Relaxed structures: Te

Biaxial strain was applied to pure Te in the (10-10) plane. Positive strain is tensile. The atoms and the rest of the lattice relaxed, so that the only stress is the imposed one.

Te (P3121), relaxed in revPBE+D3(BJ) (Quantum ESPRESSO):
{"group": "P3_121", "cell": {"a": 4.228, "c": 5.949}, "sites": [["Te", "3a", 0, 0.2957, "2/3"]]}

Te (P3121), relaxed in PBEsol+D3 (SIESTA):
{"group": "P3_121", "cell": {"a": 4.295, "c": 5.937}, "sites": [["Te", "3a", 0, 0.2972, "2/3"]]}

Te (P3121), +0.5% biaxial strain in the (10-10) plane, relaxed in PBE+D3(BJ) (VASP):
{"group": "C2", "cell": {"a": 7.421, "b": 4.331, "c": 6.005, "beta": 90.26}, "sites": [["Te", "2a", 0, 0.7162, 0], ["Te", "4c", 0.1426, 0.1419, 0.3334]]}

Te (P3121), +0.5% biaxial strain in the (10-10) plane, relaxed in PBEsol+D3 (SIESTA):
{"group": "C2", "cell": {"a": 7.397, "b": 4.318, "c": 5.966, "beta": 90.3}, "sites": [["Te", "2a", 0, 0.7052, 0], ["Te", "4c", 0.1484, 0.1474, 0.3336]]}

Te (P3121), +1% biaxial strain in the (10-10) plane, relaxed in PBE+D3(BJ) (VASP):
{"group": "C2", "cell": {"a": 7.38, "b": 4.353, "c": 6.035, "beta": 90.51}, "sites": [["Te", "2a", 0, 0.718, 0], ["Te", "4c", 0.1425, 0.141, 0.3335]]}

Te (P3121), +1% biaxial strain in the (10-10) plane, relaxed in PBEsol+D3 (SIESTA):
{"group": "C2", "cell": {"a": 7.362, "b": 4.339, "c": 5.996, "beta": 90.55}, "sites": [["Te", "2b", 0, 0.7071, 0.5], ["Te", "4c", 0.1482, 0.1464, 0.8337]]}

Te (P3121), +1.5% biaxial strain in the (10-10) plane, relaxed in PBE+D3(BJ) (VASP):
{"group": "C2", "cell": {"a": 7.34, "b": 4.374, "c": 6.065, "beta": 90.71}, "sites": [["Te", "2b", 0, 0.7199, 0.5], ["Te", "4c", 0.1425, 0.14, 0.8337]]}

Te (P3121), +1.5% biaxial strain in the (10-10) plane, relaxed in revPBE+D3(BJ) (Quantum ESPRESSO):
{"group": "C2", "cell": {"a": 7.201, "b": 4.292, "c": 6.038, "beta": 90.81}, "sites": [["Te", "2a", 0, 0.7091, 0], ["Te", "4c", 0.1473, 0.1454, 0.3336]]}

Te (P3121), +1.5% biaxial strain in the (10-10) plane, relaxed in r2SCAN+rVV10 (VASP):
{"group": "C2", "cell": {"a": 7.601, "b": 4.537, "c": 6.046, "beta": 90.68}, "sites": [["Te", "2b", 0, 0.7399, 0.5], ["Te", "4c", 0.1327, 0.1301, 0.8337]]}

Te (P3121), +1.5% biaxial strain in the (10-10) plane, relaxed in PBEsol+D3 (SIESTA):
{"group": "C2", "cell": {"a": 7.329, "b": 4.361, "c": 6.026, "beta": 90.83}, "sites": [["Te", "2a", 0, 0.7087, 0], ["Te", "4c", 0.1479, 0.1457, 0.3336]]}

Te (P3121), +1.5% biaxial strain in the (10-10) plane, other dimensions held, relaxed in PBE+D3(BJ) (VASP):
{"group": "C2", "cell": {"a": 7.465, "b": 4.374, "c": 6.064, "beta": 90.0}, "sites": [["Te", "2b", 0, 0.2774, 0.5], ["Te", "4c", 0.1408, 0.8613, 0.167]]}

Te (P3121), +1.5% biaxial strain in the (10-10) plane, other dimensions held, relaxed in PBEsol+D3 (SIESTA):
{"group": "C2", "cell": {"a": 7.441, "b": 4.361, "c": 6.026, "beta": 90.0}, "sites": [["Te", "2a", 0, 0.2895, 0], ["Te", "4c", 0.1466, 0.8553, 0.667]]}
